Relaxed structures: BaTe

In BaTe, every Ba atom was replaced by Ca or Sr. Each began in the structure of BaTe, and the atoms and the lattice relaxed within its symmetry.

BaTe (Fm-3m), relaxed in PW91 (VASP):
{"group": "Fm-3m", "cell": {"a": 7.058}, "sites": [["Ba", "4a", 0, 0, 0], ["Te", "4b", 0, 0, 0.5]]}

BaTe (Fm-3m), relaxed in revPBE (SIESTA):
{"group": "Fm-3m", "cell": {"a": 7.146}, "sites": [["Ba", "4a", 0, 0, 0], ["Te", "4b", 0, 0, 0.5]]}

CaTe (Fm-3m), relaxed in PW91 (VASP):
{"group": "Fm-3m", "cell": {"a": 6.388}, "sites": [["Ca", "4a", 0, 0, 0], ["Te", "4b", 0, 0, 0.5]]}

CaTe (Fm-3m), relaxed in revPBE (SIESTA):
{"group": "Fm-3m", "cell": {"a": 6.48}, "sites": [["Ca", "4a", 0, 0, 0], ["Te", "4b", 0, 0, 0.5]]}

SrTe (Fm-3m), relaxed in revPBE (SIESTA):
{"group": "Fm-3m", "cell": {"a": 6.799}, "sites": [["Sr", "4a", 0, 0, 0], ["Te", "4b", 0, 0, 0.5]]}

SrTe (Fm-3m), held on the lattice of BaTe, relaxed in PBEsol (Quantum ESPRESSO):
{"group": "Fm-3m", "cell": {"a": 6.949}, "sites": [["Sr", "4a", 0, 0, 0], ["Te", "4b", 0, 0, 0.5]]}

SrTe (Fm-3m), held on the lattice of BaTe, relaxed in PW91 (VASP):
{"group": "Fm-3m", "cell": {"a": 7.059}, "sites": [["Sr", "4a", 0, 0, 0], ["Te", "4b", 0, 0, 0.5]]}

SrTe (Fm-3m), held on the lattice of BaTe, relaxed in r2SCAN (VASP):
{"group": "Fm-3m", "cell": {"a": 7.063}, "sites": [["Sr", "4a", 0, 0, 0], ["Te", "4b", 0, 0, 0.5]]}

SrTe (Fm-3m), held on the lattice of BaTe, relaxed in revPBE (SIESTA):
{"group": "Fm-3m", "cell": {"a": 7.146}, "sites": [["Sr", "4a", 0, 0, 0], ["Te", "4b", 0, 0, 0.5]]}
